Relaxed structures: MgCd2ZnO4

In MgCd2ZnO4, every Cd atom was replaced by Cu, Ge or Sn. Each began in the structure of MgCd2ZnO4, and the atoms and the lattice relaxed within its symmetry.

MgCu2ZnO4 (P3m1), relaxed in PBEsol (VASP):
{"group": "P3m1", "cell": {"a": 3.213, "c": 10.321}, "sites": [["Cu", "1c", "2/3", "1/3", 0.0001], ["Cu", "1c", "2/3", "1/3", 0.5062], ["Mg", "1a", 0, 0, 0.7533], ["O", "1a", 0, 0, 0.0565], ["O", "1a", 0, 0, 0.5571], ["O", "1c", "2/3", "1/3", 0.3094], ["O", "1c", "2/3", "1/3", 0.8058], ["Zn", "1a", 0, 0, 0.2511]]}

MgGe2ZnO4 (P3m1), unstable to distortion according to a learned potential, relaxed in PBEsol (VASP):
{"group": "P3m1", "cell": {"a": 3.246, "c": 12.423}, "sites": [["Ge", "1c", "2/3", "1/3", 0.0042], ["Ge", "1c", "2/3", "1/3", 0.5059], ["Mg", "1a", 0, 0, 0.7514], ["O", "1a", 0, 0, 0.0797], ["O", "1a", 0, 0, 0.5813], ["O", "1c", "2/3", "1/3", 0.2829], ["O", "1c", "2/3", "1/3", 0.7805], ["Zn", "1a", 0, 0, 0.2535]]}

MgSn2ZnO4 (P3m1), held on the lattice of MgCd2ZnO4, relaxed in PBEsol (VASP):
{"group": "P3m1", "cell": {"a": 3.388, "c": 11.25}, "sites": [["Mg", "1a", 0, 0, 0.7569], ["O", "1a", 0, 0, 0.0861], ["O", "1a", 0, 0, 0.5845], ["O", "1c", "2/3", "1/3", 0.2782], ["O", "1c", "2/3", "1/3", 0.782], ["Sn", "1c", "2/3", "1/3", 0.494], ["Sn", "1c", "2/3", "1/3", 0.9973], ["Zn", "1a", 0, 0, 0.2603]]}
